Relaxed structures from a DFT study of Gd on In's site in InAs (F-43m)

They can include metastable forms and reference structures, such as a clean host or a free molecule. Learned potentials proposed many of the starting structures, and made any amorphous part.

A periodic cell (As27GdIn26), relaxed in r2SCAN+rVV10:
54
Lattice="9.1235 0 -9.1235 0 9.1235 -9.1235 9.1235 9.1235 0" pbc="T T T"
As 10.652 10.678 -16.722
As 13.661 13.664 -16.718
As 16.601 16.614 -16.595
In 9.123 6.055 -15.155
In 12.169 9.161 -15.202
As 10.649 7.615 -13.688
As 7.604 10.654 -13.681
As 13.68 10.669 -13.69
As 10.653 13.662 -13.712
As 16.719 13.671 -13.664
As 13.684 16.727 -13.684
In 9.129 3.061 -12.166
In 6.084 6.093 -12.16
In 12.173 6.101 -12.165
In 9.123 9.129 -12.165
In 15.194 9.164 -12.175
In 12.16 12.172 -12.156
As 10.775 16.614 -10.764
As 16.695 10.71 -10.671
As 10.651 4.576 -10.649
As 7.604 7.607 -10.642
As 13.693 7.616 -10.644
As 10.642 10.646 -10.642
As 4.569 10.658 -10.643
As 7.611 13.7 -10.637
As 13.703 13.671 -10.649
In 6.077 3.062 -9.116
In 12.161 3.051 -9.123
In 3.091 6.056 -9.119
In 9.124 6.085 -9.123
In 15.16 6.051 -9.114
In 6.082 9.13 -9.123
In 12.167 9.13 -9.12
In 9.127 12.172 -9.119
Gd 9.098 18.087 -9.147
As 7.598 4.575 -7.595
As 4.562 7.614 -7.595
As 10.642 7.607 -7.604
As 7.606 10.645 -7.603
As 13.68 10.655 -7.601
As 10.642 13.699 -7.602
In 9.123 3.048 -6.087
In 3.039 3.057 -6.081
In 6.084 6.101 -6.071
In 12.163 6.093 -6.084
In 9.128 9.13 -6.077
In 6.091 12.173 -6.087
In 6.051 0.023 -6.048
As 4.563 4.568 -4.559
As 7.604 7.616 -4.55
As 10.645 10.654 -4.561
In 3.076 0.023 -3.066
In 9.137 6.049 -3.088
In 6.092 3.06 -3.034

A periodic cell (As27GdIn26, charge +2), relaxed in r2SCAN+rVV10:
54
Lattice="9.1235 0 -9.1235 0 9.1235 -9.1235 9.1235 9.1235 0" pbc="T T T"
In 15.212 15.288 -18.044
As 9.668 9.712 -17.025
As 13.74 13.698 -16.631
As 16.972 16.998 -16.4
In 9.234 6.059 -15.024
As 10.62 13.421 -13.987
As 13.454 10.615 -13.947
As 16.712 13.681 -13.667
As 13.704 16.679 -13.714
As 10.695 7.63 -13.528
As 7.579 10.71 -13.51
In 9.386 15.036 -12.384
In 15.063 9.365 -12.331
In 12.129 12.136 -12.247
In 6.094 6.09 -12.138
In 9.12 9.143 -12.065
In 12.292 6.179 -12.036
In 6.167 12.361 -12.018
As 10.873 16.624 -10.832
As 16.673 10.752 -10.702
As 13.657 13.639 -10.742
As 10.62 4.626 -10.618
As 7.596 7.591 -10.604
As 4.662 10.62 -10.622
As 10.657 10.698 -10.606
As 13.822 7.758 -10.539
As 7.756 13.899 -10.519
In 3.152 6.056 -9.153
In 6.049 3.132 -9.149
In 9.12 6.129 -9.048
In 6.145 9.115 -9.035
In 12.194 9.238 -9.046
In 9.207 12.232 -9.033
As 7.578 4.594 -7.588
As 4.59 7.591 -7.58
As 10.663 7.658 -7.59
As 7.679 10.654 -7.573
As 10.716 13.779 -7.552
As 13.73 10.74 -7.55
In 8.944 2.732 -6.326
In 2.736 9.016 -6.337
In 12.113 6.094 -6.09
In 6.133 12.101 -6.052
In 3.112 3.151 -6.034
In 6.138 6.151 -5.97
In 9.187 9.161 -6.01
In 6.023 0.135 -5.922
As 10.718 10.718 -4.557
As 4.613 4.638 -4.459
As 7.688 7.663 -4.416
In 3.143 0.056 -3.13
In 0.039 3.07 -3.058
Gd 8.288 8.151 -1.046
In 3.3 3.287 -0.247

A periodic cell (As27GdIn26), relaxed in r2SCAN+rVV10:
54
Lattice="9.1235 0 -9.1235 0 9.1235 -9.1235 9.1235 9.1235 0" pbc="T T T"
As 10.606 10.634 -16.786
As 13.655 13.659 -16.732
As 16.613 16.615 -16.608
In 9.128 6.057 -15.16
In 12.144 9.153 -15.234
As 10.658 7.607 -13.69
As 7.624 10.643 -13.685
As 13.65 10.665 -13.726
As 10.644 13.66 -13.726
As 16.71 13.678 -13.681
As 13.681 16.726 -13.691
In 9.128 3.072 -12.184
In 6.082 6.095 -12.166
In 9.141 9.121 -12.16
In 15.169 9.159 -12.21
In 6.101 12.163 -12.17
In 12.158 12.175 -12.166
As 10.76 16.624 -10.768
As 10.656 4.568 -10.655
As 16.653 10.735 -10.72
As 13.688 13.683 -10.659
As 7.61 7.604 -10.646
As 13.697 7.616 -10.649
As 10.653 10.646 -10.641
As 4.572 10.651 -10.648
As 7.612 13.689 -10.644
In 6.07 3.08 -9.125
In 3.077 6.066 -9.123
In 9.133 6.085 -9.13
In 6.085 9.123 -9.129
In 12.182 9.138 -9.114
In 9.135 12.171 -9.119
As 7.611 4.569 -7.604
As 4.562 7.61 -7.602
As 10.648 7.61 -7.612
As 7.606 10.644 -7.611
As 13.698 10.658 -7.598
As 10.647 13.697 -7.603
In 9.137 3.03 -6.106
In 3.053 3.062 -6.08
In 6.09 6.091 -6.086
In 12.164 6.093 -6.091
In 9.133 9.133 -6.088
In 6.087 12.169 -6.097
In 6.062 0.016 -6.048
As 4.579 4.564 -4.56
As 7.601 7.618 -4.566
As 10.647 10.658 -4.57
In 3.072 0.027 -3.073
In 9.124 6.05 -3.095
In 3.06 6.091 -3.043
Gd 9.027 8.968 -0.096
In 3.034 3.036 -0.007
In 6.043 6.047 -0.004

A periodic cell (As64GdIn63), relaxed in r2SCAN+rVV10:
128
Lattice="-12.1647 0 12.1647 0 12.1647 12.1647 -12.1647 12.1647 0" pbc="T T T"
In -6.074 6.073 0.008
In -6.082 3.041 3.043
In -9.125 6.085 3.041
In -3.042 6.085 3.043
In -6.083 9.124 3.042
In -12.162 15.219 3.056
As -4.563 4.563 4.563
As -7.603 7.603 4.562
As -10.645 10.642 4.559
As -13.689 13.683 4.561
In -6.082 0.003 6.083
In -9.123 3.041 6.084
In -3.042 3.041 6.082
In -12.158 6.073 6.091
In -6.081 6.086 6.084
In -0.007 6.07 6.072
In -15.205 9.122 6.091
In -9.124 9.125 6.081
In -3.038 9.126 6.087
In -12.165 12.164 6.081
In -6.084 12.155 6.081
In -9.126 15.201 6.085
As -7.601 4.563 7.602
As -10.643 7.604 7.603
As -4.56 7.604 7.604
As -13.683 10.646 7.604
As -7.603 10.64 7.604
As -16.726 13.685 7.603
As -10.647 13.683 7.606
As -13.689 16.725 7.603
In -6.082 3.042 9.122
In -15.203 6.083 9.128
In -9.122 6.085 9.122
In -3.038 6.086 9.126
In -18.239 9.121 9.126
In -12.164 9.124 9.124
In -6.079 9.126 9.126
In -15.206 12.165 9.124
In -9.123 12.164 9.124
In -12.166 15.206 9.124
In -6.087 15.202 9.126
In -9.123 18.235 9.123
As -10.642 4.562 10.642
As -13.682 7.604 10.647
As -7.603 7.603 10.643
As -16.725 10.646 10.647
As -10.644 10.644 10.645
As -4.558 10.643 10.647
As -19.767 13.684 10.641
As -13.685 13.685 10.645
As -7.605 13.683 10.647
As -16.725 16.725 10.64
As -10.646 16.724 10.647
As -13.683 19.771 10.645
In -12.165 6.08 12.165
In -6.092 6.071 12.158
In -15.206 9.123 12.166
In -9.123 9.124 12.165
In -18.249 12.164 12.166
In -12.165 12.165 12.165
In -6.08 12.164 12.165
In -21.273 15.22 12.167
In -15.206 15.207 12.164
In -9.123 15.206 12.167
In -3.062 15.225 12.161
In -12.164 18.249 12.166
In -15.246 21.247 12.177
Gd -12.174 24.266 12.157
As -13.688 4.562 13.687
As -16.726 7.603 13.687
As -10.646 7.605 13.683
As -19.769 10.641 13.685
As -13.685 10.644 13.685
As -7.604 10.646 13.684
As -22.756 13.735 13.737
As -16.723 13.683 13.683
As -10.644 13.685 13.685
As -4.561 13.683 13.689
As -19.761 16.729 13.688
As -13.682 16.724 13.684
As -7.603 16.725 13.69
As -16.753 19.737 13.696
As -10.644 19.771 13.686
As -13.781 22.709 13.782
In -9.128 6.081 15.201
In -12.165 9.124 15.207
In -6.091 9.121 15.205
In -21.268 12.172 15.225
In -15.205 12.164 15.207
In -9.123 12.166 15.207
In -18.244 15.201 15.204
In -12.163 15.206 15.207
In -15.207 18.235 15.206
In -12.176 21.248 15.246
In -15.241 24.319 15.241
As -13.686 7.604 16.727
As -16.724 10.641 16.726
As -10.645 10.646 16.725
As -19.755 13.687 16.739
As -13.681 13.683 16.725
As -7.602 13.685 16.727
As -22.806 16.729 16.732
As -16.729 16.72 16.728
As -10.64 16.725 16.727
As -19.77 19.759 16.724
As -16.747 22.794 16.746
As -13.697 19.738 16.752
In -9.124 9.121 18.238
In -15.204 15.202 18.243
In -18.247 18.244 18.247
In -12.164 12.164 18.25
As -22.798 19.737 19.74
As -19.748 22.794 19.748
As -13.682 10.643 19.773
As -16.743 13.688 19.751
As -10.641 13.684 19.77
As -19.766 16.72 19.765
As -13.691 16.732 19.759
As -16.725 19.761 19.769
In -24.315 21.247 21.248
In -15.23 12.175 21.265
In -12.169 15.224 21.27
In -21.253 24.319 21.254
As -13.747 13.745 22.749
As -22.712 22.71 22.714
As -16.736 16.732 22.804
As -19.742 19.738 22.799
In -21.248 21.248 24.319

A periodic cell (As27GdIn26), relaxed in HSE06:
54
Lattice="9.1235 0 -9.1235 0 9.1235 -9.1235 9.1235 9.1235 0" pbc="T T T"
As 10.652 10.678 -16.722
As 13.661 13.664 -16.718
As 16.601 16.614 -16.595
In 9.123 6.055 -15.155
In 12.169 9.161 -15.202
As 10.649 7.615 -13.688
As 7.604 10.654 -13.681
As 13.68 10.669 -13.69
As 10.653 13.662 -13.712
As 16.719 13.671 -13.664
As 13.684 16.727 -13.684
In 9.129 3.061 -12.166
In 6.084 6.093 -12.16
In 12.173 6.101 -12.165
In 9.123 9.129 -12.165
In 15.194 9.164 -12.175
In 12.16 12.172 -12.156
As 10.775 16.614 -10.764
As 16.695 10.71 -10.671
As 10.651 4.576 -10.649
As 7.604 7.607 -10.642
As 13.693 7.616 -10.644
As 10.642 10.646 -10.642
As 4.569 10.658 -10.643
As 7.611 13.7 -10.637
As 13.703 13.671 -10.649
In 6.077 3.062 -9.116
In 12.161 3.051 -9.123
In 3.091 6.056 -9.119
In 9.124 6.085 -9.123
In 15.16 6.051 -9.114
In 6.082 9.13 -9.123
In 12.167 9.13 -9.12
In 9.127 12.172 -9.119
Gd 9.098 18.087 -9.147
As 7.598 4.575 -7.595
As 4.562 7.614 -7.595
As 10.642 7.607 -7.604
As 7.606 10.645 -7.603
As 13.68 10.655 -7.601
As 10.642 13.699 -7.602
In 9.123 3.048 -6.087
In 3.039 3.057 -6.081
In 6.084 6.101 -6.071
In 12.163 6.093 -6.084
In 9.128 9.13 -6.077
In 6.091 12.173 -6.087
In 6.051 0.023 -6.048
As 4.563 4.568 -4.559
As 7.604 7.616 -4.55
As 10.645 10.654 -4.561
In 3.076 0.023 -3.066
In 9.137 6.049 -3.088
In 6.092 3.06 -3.034

A periodic cell (As27GdIn26, charge +2), relaxed in HSE06:
54
Lattice="9.1235 0 -9.1235 0 9.1235 -9.1235 9.1235 9.1235 0" pbc="T T T"
In 15.24 15.305 -18.097
As 9.685 9.687 -16.969
As 13.777 13.746 -16.635
As 17.008 17.016 -16.376
In 9.237 6.052 -15.03
As 10.621 13.43 -13.98
As 13.451 10.626 -13.95
As 16.714 13.688 -13.67
As 13.703 16.692 -13.702
As 10.68 7.618 -13.516
As 7.586 10.7 -13.505
In 9.357 15.045 -12.389
In 15.053 9.345 -12.347
In 12.133 12.146 -12.239
In 6.091 6.087 -12.136
In 12.277 6.164 -12.048
In 9.121 9.139 -12.045
In 6.162 12.336 -12.033
As 16.631 10.765 -10.752
As 10.867 16.601 -10.84
As 13.662 13.644 -10.723
As 10.616 4.624 -10.625
As 7.59 7.59 -10.589
As 13.81 7.756 -10.562
As 4.648 10.629 -10.621
As 10.666 10.696 -10.604
As 7.758 13.885 -10.541
In 6.051 3.111 -9.146
In 3.134 6.052 -9.148
In 9.119 6.121 -9.04
In 6.133 9.12 -9.031
In 12.197 9.224 -9.048
In 9.204 12.229 -9.041
As 7.584 4.57 -7.587
As 4.566 7.598 -7.582
As 10.659 7.658 -7.589
As 7.675 10.659 -7.579
As 13.735 10.721 -7.548
As 10.714 13.765 -7.548
In 8.947 2.726 -6.296
In 2.735 8.992 -6.287
In 12.116 6.106 -6.084
In 6.135 12.106 -6.056
In 3.113 3.132 -6.032
In 6.13 6.143 -5.996
In 9.176 9.159 -6.017
In 6.036 0.126 -5.919
As 10.708 10.711 -4.555
As 4.614 4.635 -4.468
As 7.671 7.66 -4.436
In 3.121 0.051 -3.115
In 0.028 3.065 -3.065
Gd 8.342 8.225 -1.001
In 3.367 3.369 -0.289

A periodic cell (As27GdIn26), relaxed in DD-RSH-CAM:
54
Lattice="9.1235 0 -9.1235 0 9.1235 -9.1235 9.1235 9.1235 0" pbc="T T T"
As 10.652 10.678 -16.722
As 13.661 13.664 -16.718
As 16.601 16.614 -16.595
In 9.123 6.055 -15.155
In 12.169 9.161 -15.202
As 10.649 7.615 -13.688
As 7.604 10.654 -13.681
As 13.68 10.669 -13.69
As 10.653 13.662 -13.712
As 16.719 13.671 -13.664
As 13.684 16.727 -13.684
In 9.129 3.061 -12.166
In 6.084 6.093 -12.16
In 12.173 6.101 -12.165
In 9.123 9.129 -12.165
In 15.194 9.164 -12.175
In 12.16 12.172 -12.156
As 10.775 16.614 -10.764
As 16.695 10.71 -10.671
As 10.651 4.576 -10.649
As 7.604 7.607 -10.642
As 13.693 7.616 -10.644
As 10.642 10.646 -10.642
As 4.569 10.658 -10.643
As 7.611 13.7 -10.637
As 13.703 13.671 -10.649
In 6.077 3.062 -9.116
In 12.161 3.051 -9.123
In 3.091 6.056 -9.119
In 9.124 6.085 -9.123
In 15.16 6.051 -9.114
In 6.082 9.13 -9.123
In 12.167 9.13 -9.12
In 9.127 12.172 -9.119
Gd 9.098 18.087 -9.147
As 7.598 4.575 -7.595
As 4.562 7.614 -7.595
As 10.642 7.607 -7.604
As 7.606 10.645 -7.603
As 13.68 10.655 -7.601
As 10.642 13.699 -7.602
In 9.123 3.048 -6.087
In 3.039 3.057 -6.081
In 6.084 6.101 -6.071
In 12.163 6.093 -6.084
In 9.128 9.13 -6.077
In 6.091 12.173 -6.087
In 6.051 0.023 -6.048
As 4.563 4.568 -4.559
As 7.604 7.616 -4.55
As 10.645 10.654 -4.561
In 3.076 0.023 -3.066
In 9.137 6.049 -3.088
In 6.092 3.06 -3.034

A periodic cell (As27GdIn26, charge +2), relaxed in DD-RSH-CAM:
54
Lattice="9.1235 0 -9.1235 0 9.1235 -9.1235 9.1235 9.1235 0" pbc="T T T"
In 15.223 15.296 -18.05
As 9.686 9.695 -17.05
As 13.747 13.709 -16.625
As 16.995 17.014 -16.397
In 9.236 6.064 -15.026
As 13.442 10.613 -13.957
As 10.611 13.406 -14
As 16.718 13.682 -13.671
As 13.705 16.688 -13.713
As 10.699 7.626 -13.522
As 7.58 10.719 -13.504
In 9.389 15.035 -12.389
In 15.058 9.367 -12.339
In 12.129 12.139 -12.249
In 6.093 6.087 -12.14
In 9.122 9.144 -12.064
In 12.292 6.173 -12.033
In 6.165 12.357 -12.011
As 10.86 16.622 -10.823
As 16.66 10.752 -10.714
As 13.658 13.638 -10.731
As 10.615 4.624 -10.619
As 7.596 7.592 -10.602
As 4.654 10.617 -10.619
As 10.661 10.699 -10.608
As 13.832 7.759 -10.548
As 7.761 13.912 -10.527
In 6.056 3.122 -9.145
In 3.142 6.059 -9.15
In 12.2 9.231 -9.051
In 9.116 6.125 -9.041
In 6.141 9.113 -9.03
In 9.204 12.236 -9.04
As 7.582 4.581 -7.575
As 4.571 7.601 -7.573
As 10.662 7.661 -7.589
As 7.681 10.657 -7.575
As 10.713 13.779 -7.551
As 13.735 10.732 -7.549
In 8.951 2.705 -6.332
In 2.718 9.017 -6.328
In 12.108 6.096 -6.083
In 3.112 3.146 -6.035
In 6.138 6.157 -5.977
In 9.178 9.156 -6.006
In 6.133 12.097 -6.048
In 6.037 0.134 -5.923
As 10.713 10.716 -4.558
As 4.617 4.64 -4.462
As 7.683 7.66 -4.406
In 3.127 0.052 -3.121
In 0.032 3.063 -3.057
Gd 8.305 8.176 -1.036
In 3.315 3.308 -0.256
